Relaxed structures: InGa4P3As2

One point defect at a time was put into InGa4P3As2: In-on-Ga antisite (site 2 of 4); Ga vacancy (site 3 of 4). The perfect cell has 30 atoms. Its lattice was held, and the atoms relaxed.

InGa4P3As2 (Cm), relaxed in PBE (VASP):
{"group": "Cm", "cell": {"a": 6.959, "b": 4.018, "c": 16.662, "beta": 98.0}, "sites": [["As", "2a", 0.1464, 0.5, 0.9397], ["As", "2a", 0.3495, 0.5, 0.5485], ["Ga", "2a", 0.0966, 0.5, 0.7899], ["Ga", "2a", 0.2, 0, 0.6001], ["Ga", "2a", 0.2993, 0.5, 0.398], ["Ga", "2a", 0.4028, 0, 0.2078], ["In", "2a", 0.0021, 0, 0.0066], ["P", "2a", 0.0543, 0, 0.1622], ["P", "2a", 0.2482, 0, 0.7447], ["P", "2a", 0.4508, 0, 0.3526]]}

A neutral In-on-Ga antisite (site 2 of 4) in InGa4P3As2 (Cm), 30-atom cell, relaxed in PBE (VASP):
30
Lattice="0 6.9594 0 6.027 3.4797 0 -2.009 -1.1599 -16.4993" pbc="T T T"
As 2.012 1.162 -15.493
As -0.005 4.641 -15.512
As 4.017 4.634 -15.512
Ga -0.004 4.641 -13.051
Ga 4.018 4.635 -13.051
Ga 2.013 1.162 -13.038
P 0.008 0.005 -12.311
P 1.999 3.487 -12.311
P 4.019 6.948 -12.311
Ga 0.019 0.011 -9.935
Ga 1.99 3.492 -9.934
Ga 4.019 6.937 -9.934
As 4.018 2.32 -9.188
As 0.001 2.32 -9.048
As 2.01 5.801 -9.048
Ga 0 2.319 -6.558
In 4.017 2.32 -6.572
Ga 2.008 5.799 -6.558
P 1.906 1.101 -5.77
P 0.102 4.58 -5.771
P 4.017 4.758 -5.771
Ga 1.992 1.15 -3.394
Ga 0.021 4.628 -3.394
Ga 4.018 4.663 -3.394
P -0.012 -0.007 -2.66
P 2.023 3.473 -2.652
P 4.019 6.975 -2.652
In -0.008 -0.004 -0.106
In 2.015 3.475 -0.093
In 4.017 6.967 -0.093

A neutral Ga vacancy (site 3 of 4) in InGa4P3As2 (Cm), 30-atom cell, relaxed in PBE (VASP):
29
Lattice="0 6.9594 0 6.027 3.4797 0 -2.009 -1.1599 -16.4993" pbc="T T T"
As -0.001 4.639 -15.456
As 4.014 4.643 -15.461
As 2.01 8.114 -15.461
Ga -0.053 4.609 -12.923
Ga 4.015 4.699 -12.928
Ga 2.059 8.087 -12.928
P -0.004 0.001 -12.251
P 2.008 3.476 -12.251
P 4.015 6.958 -12.095
Ga -0.005 0.005 -9.834
Ga 2.01 3.473 -9.834
As -0.234 2.458 -9.13
As 2.224 5.923 -9.128
As 4.02 9.007 -9.13
Ga -0.007 2.327 -6.647
Ga 2.024 5.808 -6.64
Ga 4.021 9.269 -6.647
P 2.007 1.165 -5.861
P 0.006 4.643 -5.861
P 4.021 4.636 -5.861
Ga 2.006 1.165 -3.471
Ga 0.009 4.645 -3.469
Ga 4.021 4.635 -3.471
P 0.003 0.003 -2.695
P 2.013 3.481 -2.695
P 4.019 6.96 -2.709
In 2.008 3.482 -0.122
In 0.002 6.957 -0.122
In 4.02 6.961 -0.133
